Relaxed structures: CuCo2MnGe2

Shear strain was applied to CuCo2MnGe2 between [1-100] and [0001]. The strain is the decrease of the right angle between them, in hundredths of a radian. Only the atoms relaxed in the strained cells.

CuCo2MnGe2 (P-3m1), +2.25% shear strain between [1-100] and [0001], spin-polarized, relaxed in PBEsol (GPAW):
{"group": "C2/m", "cell": {"a": 6.964, "b": 4.02, "c": 5.13, "beta": 91.29}, "sites": [["Co", "4i", 0.1687, 0.5, 0.7607], ["Cu", "2a", 0, 0, 0], ["Ge", "4i", 0.1649, 0.5, 0.2633], ["Mn", "2c", 0, 0, 0.5]]}

CuCo2MnGe2 (P-3m1), +4.5% shear strain between [1-100] and [0001], spin-polarized, relaxed in PBEsol (GPAW):
{"group": "C2/m", "cell": {"a": 6.965, "b": 4.02, "c": 5.131, "beta": 92.58}, "sites": [["Co", "4i", 0.1704, 0.5, 0.7611], ["Cu", "2a", 0, 0, 0], ["Ge", "4i", 0.1633, 0.5, 0.2637], ["Mn", "2c", 0, 0, 0.5]]}

CuCo2MnGe2 (P-3m1), +6.75% shear strain between [1-100] and [0001], spin-polarized, relaxed in PBEsol (GPAW):
{"group": "C2/m", "cell": {"a": 6.968, "b": 4.02, "c": 5.133, "beta": 93.87}, "sites": [["Co", "4i", 0.1716, 0.5, 0.7617], ["Cu", "2a", 0, 0, 0], ["Ge", "4i", 0.162, 0.5, 0.2641], ["Mn", "2c", 0, 0, 0.5]]}
